FeOsAl4 (Pmc21)

FeOsAl4 was derived from RuAl2 (Fddd) by relaxing it anew from a structure of space group Pnma, then making a 1 + 1 superlattice of Ru and Os (010) planes, then replacing Ru by Fe.

The geometry is from r2SCAN (our DFT code, 500 eV cutoff) under symmetry constraints. Single-point runs followed with the hybrid HSE06 (our DFT code) and PBEsol+SOC (VASP). Values from PBEsol (our DFT code) follow a separate relaxation.

Computing times, on virtual CPUs of a shared AMD EPYC server
Method | k-points | One run
r2SCAN (our DFT code) | 7×6×4 | 3 min on 1 CPU
r2SCAN (VASP) | 7×6×4 | not given
PBEsol (our DFT code) | 7×6×4 | 1.7 min on 1 CPU
PBEsol+SOC (VASP) | 7×6×4 | not given
r2SCAN+rVV10 (VASP) | 7×6×4 | not given
rMGGAC (VASP) | 7×6×4 | not given
HISS (our DFT code) | 7×6×4 | 2.5 min on 8 CPUs
HSE06 (our DFT code) | 7×6×4 | 2.2 min on 8 CPUs
PBEsol+DMFT (w2dynamics) | 8×8×4 | not given
One run is the wall time to compute the 12-atom cell from scratch, at fixed geometry with those k-points, plus any analysis of its bands, orbitals and charges, which differs between methods. DMFT's k-points and times are for primitive cells, which can have fewer atoms, and one run covers its bands and all the iterations of its loop.

r2SCAN tends to overstate a metal's moments. HSE06 tends to make a metal's bands too wide and its moments too large, so a GGA is often nearer to measurement. The density of states is a broadened average over interpolated bands, and can be 20% or more from the value at the Fermi level itself. The spins were started parallel, and another order may lie lower.

Orthorhombic, Pmc21 (No. 26), with a = 4.089 Å, b = 7.923 Å, c = 5.036 Å
Al 2b (1/2, 0.051, 0.402), 2a (0, 0.551, 0.116), 2b (1/2, 0.710, 0.340), 2a (0, 0.195, 0.147)
Os 2b (1/2, 0.378, 0.337)
Fe 2a (0, 0.125, 0.659)

At 0 K, the machine-learned potential PET-OMat-S finds no imaginary vibration in a supercell of 48 atoms.

Method | Formation energy (eV/atom) | Spin moment per atom (μB) | Volume per atom (Å³) | Density of states within 0.4 eV of E_F (states/eV per atom)
r2SCAN | −0.330 | 0.19 | 13.60 | 0.42
HSE06 | n/a | 0.35 | n/a | 0.21
PBEsol | −0.356 | 0.03 | 13.33 | 0.47
PBEsol+SOC | n/a | 0.06 | n/a | 0.47

It has no band gap in r2SCAN, and the states at the Fermi level are mainly Fe d and Os d. It has none in HISS or HSE06 either. Dynamical mean-field theory (PBEsol+DMFT in w2dynamics; U = 6.6 eV and J = 0.82 eV on Fe d) describes the paramagnet at 600 K. Such results depend on U and J. The paramagnet is a Fermi liquid. It has a mass enhancement of 1.4 and no large unscreened d moment.